Computed properties of Cs4TaNb3N8 (P-4)

Cs4TaNb3N8 was built from KTaN2 (I-42d) by replacing 75% of the Ta by Nb in an ordered pattern, then replacing K by Cs.

Structure relaxed by r2SCAN in the program VASP. Also run on that structure: the hybrid HSE06 (Quantum ESPRESSO). Relaxed separately: PBEsol (VASP).

Computing times, on virtual CPUs of a shared Intel Xeon server
Method | k-points | One run
r2SCAN (VASP) | 5×5×3 | not given
PBEsol (VASP) | 5×5×3 | not given
LAK (VASP) | 5×5×3 | not given
TASK (VASP) | 5×5×3 | not given
HSE06 (Quantum ESPRESSO) | 3×3×2 | 19 min on 16 CPUs
One run is the wall time to compute the 16-atom cell from scratch, at fixed geometry with those k-points, plus any analysis of its bands, orbitals and charges, which differs between methods.

The HSE06 k-mesh misses a band edge, which was reached by a step of 0.11 eV along the r2SCAN bands. Optical values are for the mean permittivity over polarisations, from direct transitions, broadened by 0.1 eV or more, and lack excitons, local fields and phonons. They have a k-mesh of their own (8×8×4), which can leave them a few per cent off. For HSE06 they come from the transitions of r2SCAN, all moved by the difference between the direct gaps, which can jump by a few tenths of an eV where that gap changes its k-point or its bands. The onset of absorption is not the band gap. In tests on known crystals, it was typically 23% too low in PBEsol and 8% too low in r2SCAN, but 9% too high with the hybrid HSE06.

The crystal is tetragonal (P-4). Its primitive cell in POSCAR format:
Cs4TaNb3N8
1.0
-6.2107 0 0
0 -6.2107 0
0 0 8.8299
N Cs Nb Ta
8 4 3 1
Direct
0.7499 0.9471 0.3751
0.25 0.4472 0.8747
0.4472 0.75 0.1253
0.9471 0.2501 0.6249
0.75 0.5528 0.8747
0.2501 0.0529 0.3751
0.0529 0.7499 0.6249
0.5528 0.25 0.1253
0 0.5 0.251
0.5 0 0.749
0 0 0
0.5 0.5 0.5
0.5 0 0.2501
0 0.5 0.7499
0 0 0.5
0.5 0.5 0

Band gap (eV): r2SCAN gives 2.14, HSE06 gives 2.64, PBEsol gives 1.84
Formation energy (eV/atom): r2SCAN gives −1.086, PBEsol gives −0.944
Volume per atom (Å³): r2SCAN gives 21.29, PBEsol gives 20.70
Onset of strong absorption (10 per μm), in eV: r2SCAN gives 2.47, HSE06 gives 2.94, PBEsol gives 2.20

In r2SCAN the gap is indirect; the valence edge is mainly N p; the conduction edge is mainly Nb d.

At 0 K, the machine-learned potential SevenNet-l3i5 finds it unstable, with imaginary vibration at the zone centre (down to 30i cm⁻¹).